Computed properties of Ti2NbCo8Al (Fmmm)

This crystal was modelled from Ti3Co8Al (Pmmm; itself made from TiCo3 by substitution) by replacing 33.3% of the Ti by Nb in an ordered pattern.

How was it computed?
We optimised the atoms and lattice with plane-wave PBEsol, keeping the symmetry. For comparison we relaxed it with the machine-learned potential SevenNet-0 and r2SCAN.

Computing times, on virtual CPUs of a shared AMD EPYC server
Method | k-points | One run
PBEsol | 7×7×7 | 1.9 min on 6 CPUs
r2SCAN | 7×7×7 | 2.4 min on 2 CPUs
SevenNet-0 | n/a | under 1 s on 1 CPU
One run is the wall time to compute the 24-atom cell from scratch, at fixed geometry with those k-points, plus any analysis of its bands, orbitals and charges, which differs between methods.

The properties listed below are for a state with no moment on Co. The density of states is a broadened average over interpolated bands, and can be 20% or more from the value at the Fermi level itself. A review of the runs doubts the density of states, as the average over energy may be far from the value at the Fermi level itself, and can even change the other way.

Where are the atoms?
{"space_group": "Fmmm (No. 69)", "abc_angstrom": [6.884, 7.276, 22.107], "angles": [90, 90, 90], "sites": [["Al", "8c", 0, 0.25, 0.25], ["Nb", "8i", 0, 0, 0.3426], ["Ti", "8i", 0, 0, 0.1578], ["Ti", "4a", 0, 0, 0], ["Ti", "4b", 0, 0, 0.5], ["Co", "8d", 0.25, 0, 0.25], ["Co", "16j", 0.25, 0.25, 0.1624], ["Co", "16n", 0.2471, 0, 0.0801], ["Co", "16m", 0, 0.2491, 0.08], ["Co", "8e", 0.25, 0.25, 0]]}

What does the calculation predict?
Method | Formation energy (eV/atom) | Volume per atom (Å³) | Bulk modulus (GPa) | Density of states within 0.4 eV of E_F (states/eV per atom)
PBEsol | −0.326 | 11.54 | n/a | 1.05
SevenNet-0 | −0.323 | 12.12 | 176 | n/a
r2SCAN | −0.148 | 11.67 | n/a | 0.87

It has no band gap in PBEsol, and the states at the Fermi level are mainly Co d.

What is known of its stability?
At 0 K, SevenNet-0 finds no imaginary vibration at the zone centre.